Trigonal CoPt3Se6 from first principles

CoPt3Se6 was derived from CoPd3Se6 (R-3) by replacing Pd by Pt.

How was it computed?
Structure relaxed by r2SCAN in our DFT code. Relaxed separately: PBEsol (our DFT code), the machine-learned potential PET-OMat-S and r2SCAN+rVV10 (our DFT code).

Computing times, on virtual CPUs of a shared AMD EPYC server
Method | k-points | One run
r2SCAN (our DFT code) | 6×6×6 | 84 s on 1 CPU
PBEsol (our DFT code) | 6×6×6 | 42 s on 1 CPU
r2SCAN+rVV10 (our DFT code) | 6×6×6 | 48 s on 1 CPU
OFR2 (VASP) | 6×6×6 | not given
PET-OMat-S | n/a | under 1 s on 1 CPU
PBEsol+DMFT (w2dynamics) | 6×6×6 | not given
One run is the wall time to compute the 10-atom cell from scratch, at fixed geometry with those k-points, plus any analysis of its bands, orbitals and charges, which differs between methods. DMFT's k-points and times are for primitive cells, which can have fewer atoms, and one run covers its bands and all the iterations of its loop.

The properties listed below are for a state with no moment on Co. The density of states is a broadened average over interpolated bands, and can be 20% or more from the value at the Fermi level itself.

Where are the atoms?
The crystal is trigonal (R-3). Its primitive cell in POSCAR format:
CoPt3Se6
1.0
3.1745 1.8328 5.8191
-3.1745 1.8328 5.8191
0 -3.6656 5.8191
Co Se Pt
1 6 3
Direct
0 0 0
0.2528 0.6124 0.909
0.7472 0.3876 0.091
0.6124 0.909 0.2528
0.3876 0.091 0.7472
0.909 0.2528 0.6124
0.091 0.7472 0.3876
0.5 0.5 0.5
0.675 0.675 0.675
0.325 0.325 0.325

What does the calculation predict?
Property | r2SCAN | PBEsol | PET-OMat-S | r2SCAN+rVV10
Formation energy (eV/atom) | −0.270 | −0.253 | −0.251 | −0.262
Volume per atom (Å³) | 20.31 | 19.49 | 20.82 | 19.81
Bulk modulus (GPa) | 68 | 62 | 58 | n/a
Density of states within 0.4 eV of E_F (states/eV per atom) | 0.42 | 0.49 | n/a | 0.42
Shear modulus (GPa) | 23 | 25 | 20 | n/a
Debye temperature from elasticity (K) | 193 | 201 | 181 | n/a

It has no band gap in r2SCAN, and the states at the Fermi level are mainly Se p, Pt d and Co d. Dynamical mean-field theory (PBEsol+DMFT in w2dynamics; U = 7.3 eV and J = 0.88 eV on Co d; a static U of 3 eV on Se p) describes the paramagnet at 600 K. Such results depend on U and J, and some true Mott insulators stay metals. The paramagnet is a Fermi liquid. It has a mass enhancement of 1.3 and no large unscreened d moment.

What is known of its stability?
At 0 K, PBEsol finds no imaginary vibration at the zone centre.